Trigonal Ca2Au3Ga from first principles

This crystal was modelled from Ca2Pd3Ga (R-3m) by replacing Pd by Au.

Method
Our DFT code relaxed the cell in r2SCAN, with our DFT code's soft PAW datasets, plane waves to 500 eV, Gaussian smearing of 0.1 eV. A copy was also relaxed with the hybrid HSE06 (our DFT code), PBEsol (our DFT code) and the machine-learned potential SevenNet-l3i5.

Computing times, on virtual CPUs of a shared AMD EPYC server
Method | k-points | One run
r2SCAN (our DFT code) | 9×9×9 | 79 s on 1 CPU
r2SCAN (VASP) | 9×9×9 | not given
PBEsol (our DFT code) | 9×9×9 | 44 s on 1 CPU
r2SCAN+rVV10 (our DFT code) | 9×9×9 | 34 s on 1 CPU
HSE06 (our DFT code) | 7×7×7 | 38 s on 6 CPUs
SevenNet-l3i5 | n/a | under 1 s on 1 CPU
One run is the wall time to compute the 6-atom cell from scratch, at fixed geometry with those k-points, plus any analysis of its bands, orbitals and charges, which differs between methods.

r2SCAN: This metal's shear constants change too much with the k-mesh or smearing to give. HSE06 tends to make a metal's bands too wide and its moments too large, so a GGA is often nearer to measurement. The density of states is a broadened average over interpolated bands, and can be 20% or more from the value at the Fermi level itself.

Properties
Formation energy (eV/atom): r2SCAN gives −0.667, HSE06 gives −0.610, PBEsol gives −0.649, SevenNet-l3i5 gives −0.641
Volume per atom (Å³): r2SCAN gives 20.65, HSE06 gives 21.01, PBEsol gives 20.15, SevenNet-l3i5 gives 21.35
Bulk modulus (GPa): r2SCAN gives 83, HSE06 gives 75, PBEsol gives 87, SevenNet-l3i5 gives 66
Density of states at E_F (states/eV per atom): r2SCAN gives 0.47, HSE06 gives 0.40, PBEsol gives 0.50
Shear modulus (GPa): PBEsol gives 30, SevenNet-l3i5 gives 16
Debye temperature from elasticity (K): PBEsol gives 211, SevenNet-l3i5 gives 155

It has no band gap in r2SCAN. It has none in HSE06 either.

Stability
At 0 K, PBEsol finds no imaginary vibration at the zone centre.

Structure
The crystal is trigonal (R-3m). Its primitive cell in JSON:
{"lattice_angstrom": [[2.8683, 1.656, 4.3473], [-2.8683, 1.656, 4.3473], [0.0, -3.312, 4.3473]], "species": ["Ca", "Ca", "Ga", "Au", "Au", "Au"], "fractional": [[0.3734, 0.3734, 0.3734], [0.6266, 0.6266, 0.6266], [0.0, 0.0, 0.0], [0.0, 0.0, 0.5], [0.5, 0.0, 0.0], [0.0, 0.5, 0.0]]}